Ti2V2Pt4B7 (I4/mmm)

The starting structure is that of Co4Ti4Si7 (I4/mmm), with the Ti on one of its sites replaced by V, Si replaced by B, and Co replaced by Pt.

Method
VASP relaxed the atoms and the lattice in PBE, with PBE PAW potentials (B, Ti_pv, V_pv, Pt), a 520 eV cutoff, Gaussian smearing of 0.1 eV and 6×6×6 k-points along the computed cell's own vectors. The spins are collinear and spin–orbit coupling is left out, so no moment has an orbital part. An atom's moment is the part within a sphere round it, so the atoms' moments needn't add up to the cell's.

Computing times, on virtual CPUs of a shared server
Method | k-points | Work | Runs | Total CPU time
PBE (VASP) | 6×6×6 | 1 cell of 30 atoms, relaxed | 5 | 7.8 h
A total includes any relaxation, mostly from another method's geometry, and further runs for band edges, spin states, other properties or references, whose cells and meshes can differ.

The PBE formation energy is against the pure elements, each relaxed by the same method, and has no fitted corrections. In a test on known compounds, such values lay typically 0.05 eV per atom from measured enthalpies, and over 0.18 in one case of ten. It doesn't show whether the crystal is stable against other compounds.

Structure
The crystal is tetragonal (I4/mmm). Its 30-atom cell in extended XYZ format, in Å:
30
Lattice="0 0 -5.1451 5.6937 -5.6937 -2.5725 -5.6937 -5.6937 2.5725" pbc="T T T"
B -2.155 -2.155 -2.573
B -3.538 -3.538 0
B 3.538 -3.538 -5.145
B 2.155 -2.155 -2.573
B -2.565 -5.694 -2.573
B 2.565 -5.694 -2.573
B 0 -3.129 0
B 0 -8.259 0
B -0.836 -5.694 0
B 0.836 -5.694 -5.145
B 0 -4.858 -2.573
B 0 -6.529 -2.573
B 0 0 -1.639
B 0 0 -3.506
Ti -4.307 -4.307 -2.573
Ti -1.387 -1.387 0
Ti 1.387 -1.387 -5.145
Ti 4.307 -4.307 -2.573
V -3.617 -5.694 0
V 3.617 -5.694 -5.145
V 0 -2.076 -2.573
V 0 -9.311 -2.573
Pt 1.691 -4.003 -1.286
Pt -1.691 -7.385 -1.286
Pt 1.691 -7.385 -1.286
Pt -1.691 -4.003 -1.286
Pt 1.691 -7.385 -3.859
Pt -1.691 -4.003 -3.859
Pt 1.691 -4.003 -3.859
Pt -1.691 -7.385 -3.859

Spin moments in μB, in the same order of atoms:
PBE: 0.00 0.00 0.00 0.00 0.00 0.00 0.00 0.00 0.00 0.00 0.00 0.00 0.00 0.00 0.00 0.00 0.00 0.00 0.00 0.00 0.00 0.00 0.00 0.00 0.00 0.00 0.00 0.00 0.00 0.00

Results
Property | Method and value
Net spin moment of the 30-atom cell | PBE gives 0.00 μB
Formation energy | PBE gives −0.237 eV/atom
Volume | PBE gives 11.12 Å³ per atom

In PBE the state given has no atom with a moment of 0.1 μB or more, and no gap or one of under 0.1 eV. Its spins started with sizes of 2.5 μB on V. The crystal was first relaxed from a start with parallel spins, and two other patterns of signs were then tried at that geometry. Both ended with much the same moments as the first. An order that wasn't tried may lie lower. The relaxation kept the symmetry of the atoms and their starting spins. Any distortions of under 0.02 Å were then averaged out.